Relaxed structures: ZnV2O6

A uniaxial stress strained ZnV2O6 along [010]. Positive strain is tensile. Indices refer to the conventional cell of the ordered crystal (C2/m). The atoms and the rest of the lattice relaxed, so that the only stress is the imposed one.

ZnV2O6 (C2/m), -1.2% uniaxial strain along [010], relaxed in r2SCAN (VASP):
{"group": "C2/m", "cell": {"a": 9.307, "b": 3.455, "c": 6.631, "beta": 111.9}, "sites": [["O", "4i", 0.0329, 0, 0.7223], ["O", "4i", 0.1557, 0.5, 0.1113], ["O", "4i", 0.1901, 0.5, 0.5622], ["V", "4i", 0.1901, 0, 0.6551], ["Zn", "2a", 0, 0, 0]]}

ZnV2O6 (C2/m), -1.2% uniaxial strain along [010], relaxed in PBEsol (VASP):
{"group": "C2/m", "cell": {"a": 9.293, "b": 3.449, "c": 6.602, "beta": 112.33}, "sites": [["O", "4i", 0.0315, 0, 0.7211], ["O", "4i", 0.1557, 0.5, 0.1113], ["O", "4i", 0.1891, 0.5, 0.5604], ["V", "4i", 0.1888, 0, 0.653], ["Zn", "2a", 0, 0, 0]]}

ZnV2O6 (C2/m), -1.2% uniaxial strain along [010], relaxed in LDA (CP2K):
{"group": "C2/m", "cell": {"a": 9.184, "b": 3.429, "c": 6.47, "beta": 113.6}, "sites": [["O", "4i", 0.0248, 0, 0.7141], ["O", "4i", 0.1567, 0.5, 0.1087], ["O", "4i", 0.1886, 0.5, 0.5587], ["V", "4i", 0.1843, 0, 0.6473], ["Zn", "2a", 0, 0, 0]]}

ZnV2O6 (C2/m), -2.4% uniaxial strain along [010], relaxed in r2SCAN (VASP):
{"group": "C2/m", "cell": {"a": 9.373, "b": 3.413, "c": 6.687, "beta": 112.08}, "sites": [["O", "4i", 0.035, 0, 0.7251], ["O", "4i", 0.1553, 0.5, 0.1122], ["O", "4i", 0.1876, 0.5, 0.5591], ["V", "4i", 0.1899, 0, 0.6568], ["Zn", "2a", 0, 0, 0]]}

ZnV2O6 (C2/m), -2.4% uniaxial strain along [010], relaxed in LDA (CP2K):
{"group": "C2/m", "cell": {"a": 9.235, "b": 3.387, "c": 6.514, "beta": 113.71}, "sites": [["O", "4i", 0.0263, 0, 0.7159], ["O", "4i", 0.1566, 0.5, 0.1091], ["O", "4i", 0.1867, 0.5, 0.5557], ["V", "4i", 0.184, 0, 0.6489], ["Zn", "2a", 0, 0, 0]]}

ZnV2O6 (C2/m), -3.6% uniaxial strain along [010], relaxed in r2SCAN (VASP):
{"group": "C2/m", "cell": {"a": 9.443, "b": 3.371, "c": 6.781, "beta": 111.33}, "sites": [["O", "4i", 0.0412, 0, 0.7329], ["O", "4i", 0.1534, 0.5, 0.1146], ["O", "4i", 0.1854, 0.5, 0.5572], ["V", "4i", 0.1927, 0, 0.6615], ["Zn", "2a", 0, 0, 0]]}

ZnV2O6 (C2/m), -3.6% uniaxial strain along [010], relaxed in PBEsol (VASP):
{"group": "C2/m", "cell": {"a": 9.428, "b": 3.365, "c": 6.756, "beta": 111.57}, "sites": [["O", "4i", 0.0407, 0, 0.7325], ["O", "4i", 0.1531, 0.5, 0.1145], ["O", "4i", 0.1849, 0.5, 0.5557], ["V", "4i", 0.1922, 0, 0.6603], ["Zn", "2a", 0, 0, 0]]}

ZnV2O6 (C2/m), -3.6% uniaxial strain along [010], relaxed in LDA (CP2K):
{"group": "C2/m", "cell": {"a": 9.293, "b": 3.346, "c": 6.565, "beta": 113.77}, "sites": [["O", "4i", 0.0283, 0, 0.7184], ["O", "4i", 0.1563, 0.5, 0.11], ["O", "4i", 0.184, 0.5, 0.552], ["V", "4i", 0.1838, 0, 0.6507], ["Zn", "2a", 0, 0, 0]]}

ZnV2O6 (C2/m), -3.6% uniaxial strain along [010], other dimensions held, relaxed in r2SCAN (VASP):
{"group": "C2/m", "cell": {"a": 9.259, "b": 3.371, "c": 6.57, "beta": 112.09}, "sites": [["O", "4i", 0.0276, 0, 0.7195], ["O", "4i", 0.1584, 0.5, 0.1076], ["O", "4i", 0.1849, 0.5, 0.5555], ["V", "4i", 0.1866, 0, 0.6554], ["Zn", "2a", 0, 0, 0]]}

ZnV2O6 (C2/m), -3.6% uniaxial strain along [010], other dimensions held, relaxed in PBEsol (VASP):
{"group": "C2/m", "cell": {"a": 9.245, "b": 3.365, "c": 6.547, "beta": 112.38}, "sites": [["O", "4i", 0.0266, 0, 0.7185], ["O", "4i", 0.1582, 0.5, 0.1073], ["O", "4i", 0.1845, 0.5, 0.554], ["V", "4i", 0.1858, 0, 0.654], ["Zn", "2a", 0, 0, 0]]}

ZnV2O6 (C2/m), -3.6% uniaxial strain along [010], other dimensions held, relaxed in LDA (CP2K):
{"group": "C2/m", "cell": {"a": 9.138, "b": 3.346, "c": 6.428, "beta": 113.44}, "sites": [["O", "4i", 0.0216, 0, 0.7132], ["O", "4i", 0.1584, 0.5, 0.1044], ["O", "4i", 0.1848, 0.5, 0.5529], ["V", "4i", 0.1827, 0, 0.6499], ["Zn", "2a", 0, 0, 0]]}
